Relaxed structures: Ni3SeO6

Biaxial strain was applied to Ni3SeO6 in the (10-10) plane. Positive strain is tensile. Indices refer to the conventional cell of the ordered crystal (R3). The atoms and the rest of the lattice relaxed, so that the only stress is the imposed one.

Ni3SeO6 (R3), -0.5% biaxial strain in the (10-10) plane, spin-polarized, not the ground state, relaxed in PBEsol:
10
Lattice="-2.4738 4.4517 1.4431 2.4738 4.4517 1.4431 0 4.4503 -2.8819" pbc="T T T"
O -0.913 7.416 -1.559
O 0.744 5.124 -1.262
Se 0 3.876 -0.001
O -1.463 5.126 -0.015
Ni -0.001 6.571 0.003
O 1.796 7.421 -0.013
Ni 0.003 10.433 -0.001
Ni 0.001 13.177 0.008
O 0.714 5.128 1.282
O -0.881 7.417 1.581

Ni3SeO6 (R3), +0.5% biaxial strain in the (10-10) plane, spin-polarized, not the ground state, relaxed in PBEsol:
10
Lattice="-2.4986 4.4954 1.4271 2.4987 4.4954 1.4271 0 4.4973 -2.8603" pbc="T T T"
O -0.921 7.499 -1.55
O 0.751 5.18 -1.261
Se 0 3.915 0
O -1.47 5.178 -0.019
Ni 0.001 6.625 -0.004
O 1.813 7.494 -0.023
Ni -0.003 10.539 0
Ni -0.001 13.306 -0.01
O 0.723 5.176 1.274
O -0.893 7.498 1.56

Ni3SeO6 (R3), +1% biaxial strain in the (10-10) plane, spin-polarized, not the ground state, relaxed in PBEsol:
10
Lattice="-2.5111 4.517 1.4188 2.5111 4.517 1.4188 0 4.5211 -2.8504" pbc="T T T"
O -0.924 7.541 -1.545
O 0.754 5.21 -1.262
Se 0.001 3.933 0.001
O -1.474 5.204 -0.021
Ni 0.001 6.65 -0.008
O 1.82 7.53 -0.03
Ni -0.006 10.591 -0.001
Ni -0.001 13.371 -0.02
O 0.728 5.201 1.27
O -0.898 7.539 1.548

Ni3SeO6 (R3), +1% biaxial strain in the (10-10) plane, other dimensions held, spin-polarized, not the ground state, relaxed in PBEsol:
10
Lattice="-2.5111 4.5184 1.4354 2.5111 4.5184 1.4354 0 4.5184 -2.8708" pbc="T T T"
O -0.925 7.539 -1.553
O 0.753 5.207 -1.265
Se 0 3.933 0.002
O -1.476 5.205 -0.016
Ni 0.001 6.653 -0.001
O 1.822 7.534 -0.02
Ni -0.004 10.586 0.004
Ni 0 13.37 -0.004
O 0.726 5.203 1.281
O -0.897 7.54 1.571
